La2NF2Br (P-6m2)

La2NF2Br was built from Y2NF2Cl (P-6m2; itself made from YSF by substitution) by replacing Cl by Br, then replacing Y by La.

Structure relaxed by LDA in the program GPAW. Also run on that structure: WC (Quantum ESPRESSO). Relaxed separately: the machine-learned potential PET-MAD-S 1.6.

Computing times, on virtual CPUs of a shared server
Method | k-points | One run
LDA (GPAW) | 7×7×2 | 6.3 min on 6 CPUs
WC (Quantum ESPRESSO) | 7×7×2 | not given
HSE06@PBE (GPAW) | 4×4×1 | 4.4 min on 4 CPUs
PET-MAD-S 1.6 | n/a | under 1 s on 1 CPU
One run is the wall time to compute the 12-atom cell from scratch, at fixed geometry with those k-points, plus any analysis of its bands, orbitals and charges, which differs between methods.

A machine-learned potential finds that this structure, once disturbed, distorts and gains at least 22 meV per atom. The formation energy's elemental references include the Br2 molecule.

The crystal is hexagonal, P-6m2 (No. 187), with a = 4.128 Å, c = 16.155 Å. Its sites are N 2i (2/3, 1/3, 0.3485); F 1d (1/3, 2/3, 1/2), 1b (0, 0, 1/2), 1a (0, 0, 0), 1e (2/3, 1/3, 0); Br 2h (1/3, 2/3, 0.1806); La 1f (2/3, 1/3, 1/2), 1c (1/3, 2/3, 0), 2g (0, 0, 0.3146).

Band gap (eV): LDA gives 1.56, WC gives 1.83
Formation energy (eV/atom): LDA gives −2.959, PET-MAD-S 1.6 gives −3.068
Volume per atom (Å³): LDA gives 19.86, PET-MAD-S 1.6 gives 21.03
Bulk modulus (GPa): PET-MAD-S 1.6 gives 75
Harmonic-mean hole mass (m_e): WC gives 2.43

In LDA the gap is indirect; the conduction edge is mainly La f.

At 0 K, PET-MAD-S 1.6 finds it unstable, with imaginary vibration at the zone centre (down to 190i cm⁻¹).